Relaxed structures: Cd6SSe3Te2

In Cd6SSe3Te2, one Te atom in 8 (site 1 of 2) was replaced by Sb or Bi. All runs used one cell of 48 atoms, in which the atoms and the lattice relaxed.

Cd6SSe3Te2 (Pm), relaxed in r2SCAN:
{"group": "Pm", "cell": {"a": 7.632, "b": 4.406, "c": 10.8, "beta": 90.05}, "sites": [["Cd", "1a", 0.3326, 0, 0.6666], ["Cd", "1a", 0.6676, 0, 0.3514], ["Cd", "1a", 0.9908, 0, 0.9807], ["Cd", "1b", 0.1658, 0.5, 0.345], ["Cd", "1b", 0.5094, 0.5, 0.9835], ["Cd", "1b", 0.8343, 0.5, 0.6742], ["S", "1b", 0.8341, 0.5, 0.9112], ["Se", "1a", 0.3325, 0, 0.9121], ["Se", "1a", 0.6685, 0, 0.596], ["Se", "1b", 0.1648, 0.5, 0.5904], ["Te", "1a", 0.9976, 0, 0.2426], ["Te", "1b", 0.502, 0.5, 0.2463]]}

Cd6SSe3Te2 (Pm), relaxed in PBEsol:
{"group": "Pm", "cell": {"a": 7.559, "b": 4.364, "c": 10.707, "beta": 90.07}, "sites": [["Cd", "1a", 0.3326, 0, 0.6667], ["Cd", "1a", 0.6676, 0, 0.3515], ["Cd", "1a", 0.9906, 0, 0.9806], ["Cd", "1b", 0.1658, 0.5, 0.3451], ["Cd", "1b", 0.5098, 0.5, 0.9834], ["Cd", "1b", 0.8343, 0.5, 0.6744], ["S", "1b", 0.8343, 0.5, 0.9114], ["Se", "1a", 0.3324, 0, 0.9124], ["Se", "1a", 0.6685, 0, 0.5958], ["Se", "1b", 0.1648, 0.5, 0.5903], ["Te", "1a", 0.9975, 0, 0.2423], ["Te", "1b", 0.502, 0.5, 0.246]]}

Cd6SSe3Te2 (Pm), relaxed in HSE06:
{"group": "Pm", "cell": {"a": 7.642, "b": 4.411, "c": 10.82, "beta": 90.02}, "sites": [["Cd", "1a", 0.3326, 0, 0.6667], ["Cd", "1a", 0.6676, 0, 0.3508], ["Cd", "1a", 0.9909, 0, 0.9813], ["Cd", "1b", 0.1659, 0.5, 0.3448], ["Cd", "1b", 0.5092, 0.5, 0.9839], ["Cd", "1b", 0.8341, 0.5, 0.6743], ["S", "1b", 0.8339, 0.5, 0.9112], ["Se", "1a", 0.3325, 0, 0.912], ["Se", "1a", 0.6684, 0, 0.5954], ["Se", "1b", 0.1648, 0.5, 0.5902], ["Te", "1a", 0.9978, 0, 0.243], ["Te", "1b", 0.5021, 0.5, 0.2464]]}

Sb substituting for Te (site 1 of 2) in Cd6SSe3Te2 (Pm), 1 in 8, spin-polarized, relaxed in r2SCAN:
48
Lattice="-7.5963 8.7913 -0.008 -7.5963 -8.7913 -0.008 -7.585 0 10.8522" pbc="T T T"
Cd -3.728 2.198 0.124
Cd -7.673 -4.413 0.197
Cd -11.333 -2.215 0.173
Cd -3.736 -2.18 0.181
Cd -15.269 0.018 0.189
Cd -7.651 -0.009 0.213
Cd -11.317 2.198 0.166
Cd -7.651 4.404 0.213
Se -5.07 -4.393 0.939
Se -12.666 -0.002 0.931
S -8.847 2.198 0.949
S -8.852 -6.593 0.981
S -8.854 -2.207 0.951
Se -5.071 0 0.995
Se -5.071 4.396 0.995
S -8.854 6.603 0.951
Cd -8.864 -6.593 3.53
Cd -8.842 -2.216 3.51
Cd -8.849 2.198 3.51
Cd -8.842 6.612 3.51
Cd -12.672 -4.391 3.63
Cd -12.662 0.004 3.585
Cd -5.075 -0.005 3.638
Cd -12.662 4.392 3.585
Se -10.101 -0.013 4.343
Se -10.101 4.408 4.343
Se -10.111 -4.395 4.401
Se -17.707 -0.001 4.393
Se -13.942 2.198 4.415
Se -13.936 -2.184 4.454
Se -6.34 -2.212 4.462
Se -6.347 2.198 4.467
Cd -10.1 -4.395 7.039
Cd -17.696 -0.001 7.031
Cd -10.162 0.067 6.978
Cd -10.162 4.328 6.978
Cd -13.948 -6.593 7.111
Cd -13.924 -2.196 7.105
Cd -13.848 2.198 7.061
Cd -13.924 6.592 7.105
Te -15.24 -4.388 8.208
Te -18.951 -2.22 8.17
Te -11.355 -2.175 8.178
Te -15.18 0.018 8.223
Te -7.644 -0.008 8.216
Te -18.974 2.198 8.172
Sb -11.365 2.198 8.215
Te -15.18 4.378 8.223

Sb substituting for Te (site 1 of 2) in Cd6SSe3Te2 (Pm), 1 in 8, spin-polarized, relaxed in PBEsol (doubtful):
48
Lattice="-7.5201 8.6937 -0.0072 -7.5201 -8.6937 -0.0072 -7.51 0 10.7752" pbc="T T T"
Cd -3.686 2.173 0.135
Cd -7.597 -4.364 0.198
Cd -11.214 -2.191 0.177
Cd -3.694 -2.156 0.184
Cd -15.117 0.017 0.191
Cd -7.576 -0.008 0.213
Cd -11.2 2.173 0.174
Cd -7.576 4.355 0.213
Se -5.02 -4.344 0.931
S -8.763 -2.182 0.943
Se -12.54 -0.003 0.923
S -8.756 2.173 0.944
S -8.763 6.529 0.943
S -8.763 -6.52 0.974
Se -5.02 0.001 0.986
Se -5.02 4.345 0.986
Cd -8.774 -6.52 3.501
Cd -8.751 -2.192 3.481
Cd -8.761 2.173 3.483
Cd -8.751 6.539 3.481
Cd -12.547 -4.341 3.603
Cd -12.535 0.003 3.557
Cd -5.027 -0.006 3.61
Cd -12.535 4.343 3.557
Se -10 -0.014 4.314
Se -10 4.361 4.314
Se -10.011 -4.346 4.37
Se -13.797 -2.158 4.43
Se -6.277 -2.189 4.437
Se -17.531 -0.001 4.363
Se -13.803 2.173 4.387
Se -6.284 2.173 4.44
Cd -10.067 0.068 6.922
Cd -10.067 4.279 6.922
Cd -9.999 -4.347 6.98
Cd -17.519 0.001 6.973
Cd -13.699 2.173 7.003
Cd -13.812 -6.52 7.058
Cd -13.785 -2.17 7.054
Cd -13.785 6.517 7.054
Te -18.759 -2.191 8.12
Te -11.239 -2.156 8.127
Te -18.785 2.173 8.123
Te -15.095 -4.337 8.154
Te -15.03 0.025 8.168
Te -7.575 -0.01 8.161
Sb -11.248 2.173 8.169
Te -15.03 4.322 8.168

Sb substituting for Te (site 1 of 2) in Cd6SSe3Te2 (Pm), 1 in 8, spin-polarized, relaxed in HSE06:
48
Lattice="-7.6127 8.7939 -0.0011 -7.6127 -8.7939 -0.0011 -7.6112 0 10.879" pbc="T T T"
Cd -3.738 2.198 0.137
Cd -7.689 -4.414 0.204
Cd -11.359 -2.217 0.178
Cd -3.747 -2.18 0.179
Cd -15.302 0.017 0.203
Cd -7.669 -0.01 0.209
Cd -11.346 2.198 0.168
Cd -7.669 4.407 0.209
Se -5.082 -4.394 0.948
Se -12.694 -0.003 0.947
S -8.874 -6.595 0.997
S -8.879 -2.209 0.962
Se -5.088 -0.002 1
S -8.871 2.198 0.954
Se -5.088 4.399 1
S -8.879 6.606 0.962
Cd -8.868 -2.216 3.526
Cd -8.869 2.198 3.514
Cd -8.868 6.613 3.526
Cd -8.886 -6.595 3.55
Cd -12.7 -4.39 3.645
Cd -12.695 0.006 3.605
Cd -5.088 -0.007 3.646
Cd -12.695 4.391 3.605
Se -10.14 -4.394 4.426
Se -17.752 -0.003 4.425
Se -10.128 -0.007 4.362
Se -13.977 2.198 4.447
Se -10.128 4.404 4.362
Se -13.972 -2.185 4.475
Se -6.36 -2.212 4.476
Se -6.363 2.198 4.477
Cd -10.154 0.078 6.998
Cd -10.154 4.319 6.998
Cd -13.971 -6.595 7.131
Cd -10.14 -4.381 7.071
Cd -13.96 -2.191 7.13
Cd -17.752 -0.016 7.07
Cd -13.899 2.198 7.101
Cd -13.96 6.588 7.13
Te -15.26 -4.393 8.238
Te -19.001 -2.25 8.199
Te -11.389 -2.147 8.2
Te -15.231 0.013 8.247
Te -7.648 -0.004 8.239
Te -19.016 2.198 8.2
Sb -11.407 2.198 8.248
Te -15.231 4.384 8.247

Bi substituting for Te (site 1 of 2) in Cd6SSe3Te2 (Pm), 1 in 8, spin-polarized, relaxed in r2SCAN:
48
Lattice="-7.6026 8.7988 -0.0084 -7.6026 -8.7988 -0.0084 -7.5905 0 10.8674" pbc="T T T"
Cd -7.678 -4.417 0.19
Cd -11.338 -2.217 0.167
Cd -3.735 -2.182 0.176
Cd -15.28 0.018 0.181
Cd -7.66 -0.007 0.211
Cd -11.328 2.2 0.16
Cd -3.735 2.2 0.228
Cd -7.66 4.407 0.211
Se -5.073 -4.395 0.933
S -8.859 -2.213 0.947
Se -12.676 -0.004 0.924
S -8.855 2.2 0.945
S -8.859 6.612 0.947
S -8.847 -6.599 0.996
Se -5.084 -0.015 1.015
Se -5.084 4.414 1.015
Cd -8.873 -6.599 3.546
Cd -8.844 -2.231 3.506
Cd -8.846 2.2 3.506
Cd -8.844 6.63 3.506
Cd -12.673 -0.003 3.579
Cd -12.673 4.402 3.579
Cd -12.685 -4.385 3.652
Cd -5.082 -0.014 3.66
Se -10.104 -0.018 4.316
Se -10.104 4.417 4.316
Se -10.12 -4.399 4.415
Se -17.723 -0.001 4.407
Se -13.948 2.2 4.4
Se -13.951 -2.179 4.469
Se -6.348 -2.221 4.477
Se -6.349 2.2 4.474
Cd -10.147 0.037 6.945
Cd -10.147 4.362 6.945
Cd -13.904 2.2 7.039
Cd -13.955 -6.599 7.12
Cd -10.112 -4.394 7.059
Cd -13.936 -2.198 7.124
Cd -17.715 -0.005 7.051
Cd -13.936 6.597 7.124
Te -15.251 -4.396 8.216
Te -18.968 -2.23 8.18
Te -11.365 -2.169 8.189
Te -15.196 0.016 8.237
Te -7.648 -0.004 8.224
Te -18.989 2.2 8.182
Te -15.196 4.384 8.237
Bi -11.374 2.2 8.263

Bi substituting for Te (site 1 of 2) in Cd6SSe3Te2 (Pm), 1 in 8, spin-polarized, relaxed in PBEsol (doubtful):
48
Lattice="-7.5213 8.703 -0.0093 -7.5213 -8.703 -0.0093 -7.5081 0 10.7984" pbc="T T T"
Cd -7.599 -4.368 0.189
Cd -11.211 -2.193 0.17
Cd -3.69 -2.158 0.179
Cd -15.12 0.016 0.18
Cd -7.579 -0.006 0.211
Cd -11.203 2.176 0.164
Cd -7.579 4.357 0.211
Cd -3.69 2.176 0.255
Se -5.022 -4.346 0.92
S -8.761 -2.187 0.938
Se -12.543 -0.005 0.911
S -8.759 2.176 0.937
S -8.761 6.538 0.938
S -8.749 -6.527 0.992
Se -5.028 -0.015 1.011
Se -5.028 4.366 1.011
Cd -8.778 -6.527 3.521
Cd -8.747 -2.208 3.476
Cd -12.54 -0.007 3.545
Cd -8.749 2.176 3.477
Cd -12.54 4.358 3.545
Cd -8.747 6.559 3.476
Cd -12.55 -4.337 3.628
Cd -5.028 -0.014 3.638
Se -9.998 -0.018 4.283
Se -9.998 4.369 4.283
Se -10.011 -4.35 4.39
Se -13.803 -2.155 4.447
Se -17.532 -0.001 4.381
Se -13.796 2.176 4.367
Se -6.281 -2.197 4.456
Se -6.281 2.176 4.453
Cd -10.055 0.035 6.882
Cd -10.055 4.316 6.882
Cd -9.995 -4.349 7.006
Cd -17.516 -0.003 6.997
Cd -13.738 2.176 6.974
Cd -13.809 -6.527 7.072
Cd -13.79 -2.181 7.076
Cd -13.79 6.532 7.076
Te -18.762 -2.201 8.133
Te -11.24 -2.151 8.142
Te -18.784 2.176 8.135
Te -15.108 -4.351 8.165
Te -15.021 0.023 8.187
Te -7.586 -0.001 8.174
Bi -11.244 2.176 8.233
Te -15.021 4.328 8.187

Bi substituting for Te (site 1 of 2) in Cd6SSe3Te2 (Pm), 1 in 8, spin-polarized, relaxed in HSE06:
48
Lattice="-7.6238 8.7995 0.0002 -7.6238 -8.7995 0.0002 -7.6242 0 10.8977" pbc="T T T"
Cd -7.701 -4.417 0.201
Cd -11.375 -2.219 0.175
Cd -3.751 -2.181 0.174
Cd -15.325 0.017 0.201
Cd -7.686 -0.009 0.207
Cd -11.367 2.2 0.165
Cd -3.745 2.2 0.234
Cd -7.686 4.409 0.207
Se -5.09 -4.395 0.945
Se -12.714 -0.005 0.945
S -8.877 -6.6 1.015
S -8.893 -2.214 0.961
Se -5.105 -0.014 1.018
S -8.888 2.2 0.951
Se -5.105 4.414 1.018
S -8.893 6.613 0.961
Cd -8.881 -2.228 3.525
Cd -8.874 2.2 3.511
Cd -8.881 6.628 3.525
Cd -8.901 -6.6 3.571
Cd -12.717 0.001 3.604
Cd -12.717 4.399 3.604
Cd -12.724 -4.385 3.666
Cd -5.1 -0.015 3.665
Se -10.141 -0.01 4.343
Se -10.141 4.41 4.343
Se -10.16 -4.397 4.443
Se -17.783 -0.003 4.443
Se -13.996 2.2 4.442
Se -13.999 -2.18 4.491
Se -6.375 -2.22 4.491
Se -6.373 2.2 4.486
Cd -10.13 0.05 6.972
Cd -10.13 4.35 6.972
Cd -13.983 -6.6 7.142
Cd -10.164 -4.376 7.093
Cd -17.788 -0.024 7.093
Cd -13.964 2.2 7.093
Cd -13.98 -2.187 7.15
Cd -13.98 6.586 7.15
Te -11.406 -2.133 8.213
Te -19.041 2.2 8.215
Te -11.406 6.533 8.213
Te -15.27 -4.398 8.252
Te -15.263 0.01 8.265
Te -7.646 -0.002 8.252
Bi -11.425 2.2 8.296
Te -15.263 4.39 8.265
